Computed properties of K2ZnSiH8 (P3m1)

K2ZnSiH8 was derived from Ag2ZnGeH8 (P3m1; itself made from LiBH4 by substitution) by replacing Ge by Si, then replacing Ag by K.

How was it computed?
Structure relaxed by r2SCAN+D3(BJ) in the program VASP. Relaxed separately: PBE+D3(BJ) (VASP).

Computing times, on virtual CPUs of a shared server
Method | k-points | One run
r2SCAN+D3(BJ) (VASP) | 7×7×3 | not given
r2SCAN+D3(BJ) (GPAW) | 7×7×3 | 17 min on 4 CPUs
PBE+D3(BJ) (VASP) | 7×7×3 | not given
One run is the wall time to compute the 12-atom cell from scratch, at fixed geometry with those k-points, plus any analysis of its bands, orbitals and charges, which differs between methods.

An atom moved by 2.0 Å as the cell relaxed, so its bonds may not be those that it was built with. The cell's proportions changed by 53% as it relaxed. A machine-learned potential finds that this structure, once disturbed, distorts and gains at least 84 meV per atom.

Where are the atoms?
{"space_group": "P3m1 (No. 156)", "abc_angstrom": [5.725, 5.725, 7.235], "angles": [90, 90, 120], "sites": [["H", "1b", 0.3333, 0.6667, 0.2879], ["H", "1c", 0.6667, 0.3333, 0.8966], ["H", "3d", 0.1823, 0.3646, 0.6082], ["H", "3d", 0.383, 0.1915, 0.1648], ["Zn", "1b", 0.3333, 0.6667, 0.5128], ["Si", "1c", 0.6667, 0.3333, 0.1011], ["K", "1b", 0.3333, 0.6667, 0.9257], ["K", "1c", 0.6667, 0.3333, 0.547]]}

What does the calculation predict?
Property | Method and value
Band gap (eV) | r2SCAN+D3(BJ) gives 2.69, PBE+D3(BJ) gives 2.29
Formation energy (eV/atom) | r2SCAN+D3(BJ) gives −0.063, PBE+D3(BJ) gives −0.012
Volume per atom (Å³) | r2SCAN+D3(BJ) gives 17.11, PBE+D3(BJ) gives 17.23
Harmonic-mean electron mass (m_e) | r2SCAN+D3(BJ) gives 0.878, PBE+D3(BJ) gives 0.877

In r2SCAN+D3(BJ) the gap is indirect; the valence edge is mainly H s and Zn p.